Relaxed structures: MoTe2

The crystal structure of MoTe2 was changed from P21/m to trigonal prismatic (2H), octahedral (1T) or pyrite. The composition was held, and the atoms and the lattice relaxed within each structure's symmetry.

MoTe2 (P21/m), relaxed in rev-vdW-DF2 (VASP):
{"group": "P2_1/m", "cell": {"a": 6.35, "b": 3.502, "c": 13.774, "beta": 93.17}, "sites": [["Mo", "2e", 0.1805, 0.25, 0.0077], ["Mo", "2e", 0.321, 0.75, 0.5068], ["Te", "2e", 0.0592, 0.25, 0.3956], ["Te", "2e", 0.0936, 0.75, 0.1506], ["Te", "2e", 0.4142, 0.75, 0.8959], ["Te", "2e", 0.438, 0.25, 0.6502]]}

MoTe2 (P-3m1), unstable to distortion according to a learned potential, relaxed in rev-vdW-DF2 (VASP):
{"group": "P-3m1", "cell": {"a": 3.508, "c": 7.161}, "sites": [["Mo", "1a", 0, 0, 0], ["Te", "2d", "1/3", "2/3", 0.2588]]}

MoTe2 (Pa-3), spin-polarized, relaxed in rev-vdW-DF2 (VASP):
{"group": "Pa-3", "cell": {"a": 6.725}, "sites": [["Mo", "4a", 0, 0, 0], ["Te", "8c", 0.1311, 0.6311, 0.8689]]}
